Relaxed structures: CsMnBiCl6

One point defect at a time was put into CsMnBiCl6: Cl vacancy; Cl interstitial. The perfect cell has 27 atoms. Its lattice was held, and the atoms relaxed.

CsMnBiCl6 (P312), spin-polarized, relaxed in r2SCAN:
{"group": "P312", "cell": {"a": 6.874, "c": 7.749}, "sites": [["Bi", "1d", "1/3", "2/3", 0.5], ["Cl", "6l", 0.383, 0.0197, 0.3068], ["Cs", "1a", 0, 0, 0], ["Mn", "1f", "2/3", "1/3", 0.5]]}

A neutral Cl vacancy in CsMnBiCl6 (P312), 27-atom cell, spin-polarized, relaxed in r2SCAN:
26
Lattice="6.8742 0 7.749 -3.4371 5.9532 7.749 -3.4371 -5.9532 7.749" pbc="T T T"
Cl -2.019 -3.878 5.304
Cl -2.335 0.073 5.264
Cl 4.115 0.138 5.379
Cl -2.212 3.747 5.411
Cs 6.694 0.022 7.706
Cs -0.002 -0.205 7.832
Cl -1.422 2.2 9.936
Cl -4.215 0.016 10.06
Cl 2.607 0.074 10.112
Cl 2.266 3.686 10.109
Cl -1.221 -2.729 10.164
Cl 1.96 -3.883 10.347
Bi -0.119 4.118 11.347
Mn -3.41 1.964 11.5
Bi 3.51 -1.982 11.635
Bi -3.444 -2.006 11.693
Mn 3.382 1.992 11.671
Mn 0.064 -3.76 12.008
Cl -2.459 3.889 12.779
Cl -2.435 0.188 13.012
Cl 1.553 2.093 13.183
Cl 1.318 -2.165 13.346
Cl -2.044 -3.65 13.384
Cs 0.016 0.197 15.554
Cl 2.098 3.51 17.675
Cl 2.045 -3.785 17.947

A neutral Cl vacancy in CsMnBiCl6 (P312), 27-atom cell, spin-polarized, relaxed in PBEsol:
26
Lattice="6.8296 0 7.5719 -3.4148 5.9146 7.5719 -3.4148 -5.9146 7.5719" pbc="T T T"
Cl -1.995 -3.822 5.137
Cl 0.983 -2.049 5.098
Cl -2.154 3.681 5.24
Cl 4.249 0.205 5.612
Cs -0.303 -0.082 7.792
Cl -3.879 0.068 9.681
Cl -1.434 2.615 9.716
Cl -1.246 -3.039 9.811
Cl 2.502 0.115 9.842
Cl 2.194 3.796 9.966
Cl 1.958 -4.07 10.109
Mn -3.336 2.032 11.245
Bi -3.366 -2.05 11.346
Bi 3.378 -2.013 11.3
Mn 3.315 1.993 11.349
Bi -0.062 4.33 11.372
Mn 0.034 -4.054 11.657
Cl 4.353 0.066 12.686
Cl -2.425 0.194 12.682
Cl 1.094 -2.192 12.83
Cl 1.5 2.178 12.837
Cl -2.103 -3.856 12.939
Cs 0.152 0.128 15.175
Cs -6.564 -0.004 15.324
Cl 2.063 3.482 17.252
Cl 1.938 -3.7 17.433

A neutral Cl vacancy in CsMnBiCl6 (P312), 27-atom cell, spin-polarized, relaxed in HSE06:
26
Lattice="6.9255 0 7.7532 -3.4627 5.9977 7.7532 -3.4627 -5.9977 7.7532" pbc="T T T"
Cl 3.998 0.12 5.189
Cl -2.033 -3.889 5.335
Cl -2.329 0.06 5.312
Cl -2.164 3.784 5.438
Cs 6.495 -0.004 7.562
Cs 0.131 -0.202 7.767
Cl -1.473 2.095 9.89
Cl -4.349 0.006 10.104
Cl 2.309 3.636 10.095
Cl -1.212 -2.653 10.172
Cl 2.632 0.079 10.2
Cl 1.986 -3.8 10.338
Bi -0.124 3.957 11.287
Mn -3.475 1.95 11.491
Bi -3.468 -2.002 11.691
Bi 3.568 -1.982 11.687
Mn 3.435 2.019 11.733
Mn 0.076 -3.678 12.005
Cl -2.45 3.868 12.726
Cl -2.485 0.186 13.012
Cl -2.018 -3.537 13.423
Cl 1.41 -2.228 13.438
Cl 1.68 2.181 13.353
Cs -0.021 0.192 15.548
Cl 2.098 3.557 17.709
Cl 2.106 -3.85 18.01

A neutral Cl interstitial in CsMnBiCl6 (P312), 27-atom cell, spin-polarized, relaxed in r2SCAN:
28
Lattice="6.8742 0 7.749 -3.4371 5.9532 7.749 -3.4371 -5.9532 7.749" pbc="T T T"
Cl -1.804 -3.532 5.583
Cl 1.589 1.931 5.756
Cs 6.447 0.159 7.656
Cs 0.022 -0.675 7.766
Cl -1.526 1.764 9.835
Cl 1.82 -3.448 10.003
Cl 2.938 0.221 10.036
Cl -1.32 -5.491 10.078
Bi -0.091 4.057 10.55
Cl 5.548 2.088 10.71
Cl -1.419 -2.083 10.77
Cl -4.527 -0.111 10.879
Mn 3.378 2.087 11.41
Mn -3.283 1.904 11.574
Mn -0.063 -3.996 11.684
Bi 3.499 -2.042 11.761
Cl 1.233 2.016 12.238
Cl -1.967 3.796 12.538
Bi -3.378 -1.927 12.662
Cl 3.964 3.517 13.068
Cl -2.11 0.326 13.264
Cl 1.407 -2.655 13.37
Cl 4.015 0.021 13.352
Cl -3.968 -1.704 15.356
Cs 0.71 0.362 15.538
Cl -0.886 -2.249 17.412
Cl 2.157 3.413 17.782
Cl -2.399 -0.185 20.139

A neutral Cl interstitial in CsMnBiCl6 (P312), 27-atom cell, spin-polarized, relaxed in PBEsol:
28
Lattice="6.8296 0 7.5719 -3.4148 5.9146 7.5719 -3.4148 -5.9146 7.5719" pbc="T T T"
Cl -1.778 -3.504 5.465
Cl 1.595 1.929 5.638
Cs 6.461 0.144 7.478
Cs -0.009 -0.64 7.558
Cl -1.516 1.741 9.625
Cl 1.79 -3.407 9.766
Cl 2.932 0.232 9.795
Cl -1.292 -5.441 9.862
Bi -0.083 4.018 10.308
Cl -1.395 -2.089 10.498
Cl 5.511 2.076 10.454
Cl -4.48 -0.101 10.587
Mn 3.363 2.07 11.158
Mn -3.27 1.896 11.316
Mn -0.053 -3.973 11.435
Bi 3.471 -2.019 11.478
Cl 1.244 2.017 11.98
Bi -3.37 -1.931 12.332
Cl -1.972 3.753 12.275
Cl 3.957 3.504 12.775
Cl -2.137 0.335 12.969
Cl 1.395 -2.648 13.084
Cl 3.966 0.054 13.063
Cl -3.961 -1.705 15.036
Cs 0.66 0.323 15.161
Cl -0.872 -2.252 17.007
Cl 2.144 3.361 17.349
Cl -2.384 -0.162 19.711
